Computed properties of Tl2SeBr6 (I4/m)

The starting structure is a calculated one, made by putting other elements into a structure from the Materials Project or the Crystallography Open Database and relaxing it with the learned potential PET-OMat.

Structure relaxed by HSE06 in a DFT program. Also run on that structure: r2SCAN+rVV10. Relaxed separately: r2SCAN and the machine-learned potential PET-OMat-S.

Computing times, on virtual CPUs of a shared AMD EPYC server
Method | k-points | One run
HSE06 | 5×5×5 | 56 s on 4 CPUs
r2SCAN | 5×5×5 | 55 s on 1 CPU
r2SCAN+rVV10 | 5×5×5 | 35 s on 2 CPUs
PET-OMat-S | n/a | under 1 s on 1 CPU
One run is the wall time to compute the 9-atom cell from scratch, at fixed geometry with those k-points, plus any analysis of its bands, orbitals and charges, which differs between methods.

Spin-orbit coupling is left out of the properties listed below, though the crystal holds Tl. The formation energy's elemental references include the Br2 molecule.

The crystal is tetragonal, I4/m (No. 87), with a = 7.403 Å, c = 10.848 Å. Its sites are Se 2a (0, 0, 0); Br 4e (0, 0, 0.2368), 8h (0.206, 0.279, 0); Tl 4d (0, 1/2, 1/4). Se has 6 Br at 2.56 to 2.57 Å.

Band gap (eV): HSE06 gives 2.70, r2SCAN gives 1.96, r2SCAN+rVV10 gives 2.16
Formation energy (eV/atom): HSE06 gives −0.551, r2SCAN gives −0.683, PET-OMat-S gives −0.646
Volume per atom (Å³): HSE06 gives 33.03, r2SCAN gives 31.75, PET-OMat-S gives 33.76
Harmonic-mean electron mass (m_e): r2SCAN gives 0.482, r2SCAN+rVV10 gives 0.515
Highest TO phonon at Γ (cm⁻¹): PET-OMat-S gives 204

In HSE06 the gap is indirect.

At 0 K, PBEsol in a DFT program finds no imaginary vibration at the zone centre, though PET-OMat-S finds a vibration that is very soft or unstable.